Relaxed structures: Co2Ni3Cu2

Films of Co2Ni3Cu2 with (100) faces were cut to different thicknesses. Each has the bulk's composition, and bare surfaces. The in-plane lattice was held at the bulk's, and all atoms relaxed.

The (100) surface of Co2Ni3Cu2 (I4mm), 3.7 Å film, spin-polarized, relaxed in PBEsol:
21
Lattice="24.6299 0 0 0 2.4598 0 0 0 15.4598" pbc="T T F"
Cu 5.209 1.23 6.515
Cu 19.475 1.23 6.529
Ni 1.796 1.23 6.574
Ni 8.834 1.23 6.586
Ni 12.2 1.23 6.572
Co 22.959 1.23 6.62
Co 15.738 1.23 6.67
Ni 0.062 0 7.73
Co 3.45 0 7.73
Cu 7.004 0 7.73
Co 10.529 0 7.73
Ni 13.929 0 7.73
Cu 17.663 0 7.73
Ni 21.24 0 7.73
Co 15.738 1.23 8.79
Co 22.959 1.23 8.84
Ni 1.796 1.23 8.886
Cu 5.209 1.23 8.945
Ni 8.834 1.23 8.874
Ni 12.2 1.23 8.887
Cu 19.475 1.23 8.93

The (100) surface of Co2Ni3Cu2 (I4mm), 3.7 Å film, spin-polarized, relaxed in r2SCAN:
21
Lattice="24.9273 0 0 0 2.4665 0 0 0 15.4598" pbc="T T F"
Cu 5.304 1.233 6.519
Cu 19.688 1.233 6.52
Ni 1.784 1.233 6.581
Ni 8.952 1.233 6.578
Ni 12.398 1.233 6.579
Co 15.945 1.233 6.63
Co 23.186 1.233 6.622
Ni 0.015 0 7.73
Co 3.494 0 7.73
Cu 7.116 0 7.73
Co 10.666 0 7.73
Ni 14.149 0 7.73
Cu 17.869 0 7.73
Ni 21.451 0 7.73
Co 15.945 1.233 8.83
Co 23.186 1.233 8.838
Ni 1.784 1.233 8.879
Cu 5.304 1.233 8.941
Ni 8.952 1.233 8.882
Ni 12.398 1.233 8.881
Cu 19.688 1.233 8.94

The (100) surface of Co2Ni3Cu2 (I4mm), 4.9 Å film, spin-polarized, relaxed in PBEsol:
28
Lattice="24.6299 0 0 0 2.4598 0 0 0 16.6897" pbc="T T F"
Co 22.611 1.23 6.241
Ni 2.08 1.23 6.259
Ni 24.62 0 6.63
Ni 9.846 1.23 6.627
Ni 12.288 1.23 6.639
Co 14.778 1.23 6.656
Cu 16.918 0 6.948
Cu 7.747 0 7.084
Cu 19.103 1.23 7.337
Cu 5.555 1.23 7.483
Ni 21.261 0 7.754
Co 3.351 0 7.89
Co 11.038 0 8.286
Ni 13.527 0 8.276
Ni 1.212 1.23 8.414
Co 23.353 1.23 8.404
Co 15.665 1.23 8.799
Ni 8.946 1.23 8.936
Cu 17.87 0 9.207
Cu 6.788 0 9.353
Cu 20.062 1.23 9.606
Cu 4.603 1.23 9.742
Co 2.463 0 10.033
Ni 22.161 0 10.062
Ni 24.603 0 10.051
Ni 12.305 1.23 10.06
Co 10.296 0 10.449
Ni 14.395 0 10.431

The (100) surface of Co2Ni3Cu2 (I4mm), 4.9 Å film, spin-polarized, relaxed in r2SCAN:
28
Lattice="24.9273 0 0 0 2.4665 0 0 0 16.6897" pbc="T T F"
Ni 2.059 1.233 6.246
Co 22.875 1.233 6.251
Ni 24.919 0 6.627
Ni 9.956 1.233 6.611
Ni 12.409 1.233 6.624
Co 14.958 1.233 6.682
Cu 17.144 0 6.974
Cu 7.85 0 7.061
Cu 19.347 1.233 7.346
Cu 5.665 1.233 7.472
Co 3.418 0 7.814
Ni 21.499 0 7.767
Co 11.168 0 8.286
Ni 13.688 0 8.27
Ni 1.224 1.233 8.42
Co 23.632 1.233 8.404
Ni 9.036 1.233 8.923
Co 15.881 1.233 8.876
Cu 18.129 0 9.218
Cu 6.883 0 9.344
Cu 20.314 1.233 9.628
Cu 4.68 1.233 9.716
Co 2.494 0 10.008
Ni 22.42 0 10.079
Ni 24.872 0 10.066
Ni 12.455 1.233 10.063
Co 10.412 0 10.439
Ni 14.523 0 10.443

The (100) surface of Co2Ni3Cu2 (I4mm), 6.1 Å film, spin-polarized, relaxed in PBEsol:
35
Lattice="24.6299 0 0 0 2.4598 0 0 0 17.9196" pbc="T T F"
Cu 5.174 1.23 6.537
Cu 19.456 1.23 6.523
Ni 1.781 1.23 6.611
Ni 8.92 1.23 6.589
Ni 12.244 1.23 6.614
Co 22.889 1.23 6.62
Co 15.748 1.23 6.655
Cu 7.058 0 7.608
Ni 14.027 0 7.685
Cu 17.618 0 7.655
Ni 21.195 0 7.703
Ni 24.619 0 7.67
Co 3.442 0 7.769
Co 10.556 0 7.757
Ni 1.709 1.23 8.96
Cu 5.318 1.23 8.96
Ni 8.795 1.23 8.96
Ni 12.295 1.23 8.96
Co 15.763 1.23 8.96
Cu 19.404 1.23 8.96
Co 22.913 1.23 8.96
Co 3.442 0 10.15
Co 10.556 0 10.163
Ni 14.027 0 10.234
Ni 21.195 0 10.217
Ni 24.619 0 10.25
Cu 7.058 0 10.311
Cu 17.618 0 10.265
Ni 1.781 1.23 11.309
Ni 8.92 1.23 11.331
Ni 12.244 1.23 11.306
Co 15.748 1.23 11.264
Co 22.889 1.23 11.299
Cu 5.174 1.23 11.383
Cu 19.456 1.23 11.396

The (100) surface of Co2Ni3Cu2 (I4mm), 6.1 Å film, spin-polarized, relaxed in r2SCAN:
35
Lattice="24.9273 0 0 0 2.4665 0 0 0 17.9196" pbc="T T F"
Cu 5.255 1.233 6.542
Cu 19.701 1.233 6.518
Ni 1.795 1.233 6.596
Ni 9.027 1.233 6.584
Ni 12.387 1.233 6.6
Co 23.165 1.233 6.623
Co 15.915 1.233 6.662
Cu 7.153 0 7.603
Cu 17.851 0 7.637
Ni 0 0 7.653
Co 10.683 0 7.75
Ni 14.171 0 7.671
Ni 21.443 0 7.696
Co 3.472 0 7.767
Ni 1.716 1.233 8.96
Cu 5.399 1.233 8.96
Ni 8.896 1.233 8.96
Ni 12.443 1.233 8.96
Co 15.978 1.233 8.96
Cu 19.641 1.233 8.96
Co 23.194 1.233 8.96
Co 3.472 0 10.152
Co 10.683 0 10.17
Ni 14.171 0 10.248
Ni 21.443 0 10.223
Ni 0 0 10.266
Cu 7.153 0 10.317
Cu 17.851 0 10.282
Ni 1.795 1.233 11.324
Ni 9.027 1.233 11.336
Ni 12.387 1.233 11.319
Co 15.915 1.233 11.258
Co 23.165 1.233 11.297
Cu 5.255 1.233 11.378
Cu 19.701 1.233 11.401
